Relaxed structures: TiTa

In TiTa, every Ta atom was replaced by V, Zr or Hf. Each began in the structure of TiTa, and the atoms and the lattice relaxed within its symmetry.

TiTa (P21/m), relaxed in PBEsol (our DFT code):
{"group": "P2_1/m", "cell": {"a": 2.845, "b": 4.501, "c": 5.424, "beta": 99.35}, "sites": [["Ta", "2e", 0.4115, 0.75, 0.1371], ["Ti", "2e", 0.0684, 0.25, 0.3586]]}

TiTa (P21/m), relaxed in r2SCAN (our DFT code):
{"group": "P2_1/m", "cell": {"a": 2.877, "b": 4.523, "c": 5.49, "beta": 98.96}, "sites": [["Ta", "2e", 0.4127, 0.75, 0.1375], ["Ti", "2e", 0.0524, 0.25, 0.3564]]}

TiTa (P21/m), relaxed in WC (SIESTA):
{"group": "P2_1/m", "cell": {"a": 2.841, "b": 4.525, "c": 5.421, "beta": 99.58}, "sites": [["Ta", "2e", 0.4096, 0.75, 0.1351], ["Ti", "2e", 0.0825, 0.25, 0.3607]]}

TiV (P21/m), relaxed in r2SCAN (our DFT code):
{"group": "P2_1/m", "cell": {"a": 2.772, "b": 4.245, "c": 5.281, "beta": 102.3}, "sites": [["Ti", "2e", 0.1522, 0.25, 0.3567], ["V", "2e", 0.4189, 0.75, 0.1085]]}

TiV (P21/m), relaxed in WC (SIESTA):
{"group": "P2_1/m", "cell": {"a": 2.74, "b": 4.237, "c": 5.214, "beta": 102.04}, "sites": [["Ti", "2e", 0.155, 0.25, 0.3604], ["V", "2e", 0.4123, 0.75, 0.109]]}

TiZr (Pmma), relaxed in PBEsol (our DFT code):
{"group": "Pmma", "cell": {"a": 4.834, "b": 3.086, "c": 5.253}, "sites": [["Ti", "2e", 0.25, 0, 0.6643], ["Zr", "2f", 0.25, 0.5, 0.1837]]}

TiZr (started in Pmma), relaxed in r2SCAN (our DFT code) (doubtful: it relaxed to a cell whose proportions differ from the given one's by over 8%):
{"group": "P2_1/m", "cell": {"a": 3.131, "b": 4.873, "c": 5.343, "beta": 90.03}, "sites": [["Ti", "2e", 0.0001, 0.75, 0.3382], ["Zr", "2e", 0.4995, 0.25, 0.1824]]}

TiHf (Pmma), relaxed in PBEsol (our DFT code):
{"group": "Pmma", "cell": {"a": 4.783, "b": 3.066, "c": 5.233}, "sites": [["Hf", "2f", 0.25, 0.5, 0.1796], ["Ti", "2e", 0.25, 0, 0.6637]]}

TiHf (started in Pmma), relaxed in r2SCAN (our DFT code) (doubtful: it relaxed to a cell whose proportions differ from the given one's by over 8%):
{"group": "P2_1/m", "cell": {"a": 3.102, "b": 4.83, "c": 5.3, "beta": 90.01}, "sites": [["Hf", "2e", 0.4999, 0.75, 0.8208], ["Ti", "2e", 0.0001, 0.75, 0.3373]]}

TiZr (P21/m), held on the lattice of TiTa, relaxed in PBEsol (our DFT code):
{"group": "P2_1/m", "cell": {"a": 2.845, "b": 4.501, "c": 5.424, "beta": 99.36}, "sites": [["Ti", "2e", 0.0055, 0.75, 0.625], ["Zr", "2e", 0.3659, 0.75, 0.1475]]}

TiZr (P21/m), held on the lattice of TiTa, relaxed in r2SCAN (our DFT code):
{"group": "P2_1/m", "cell": {"a": 2.878, "b": 4.521, "c": 5.493, "beta": 99.04}, "sites": [["Ti", "2e", 0.029, 0.75, 0.6257], ["Zr", "2e", 0.3581, 0.75, 0.1494]]}
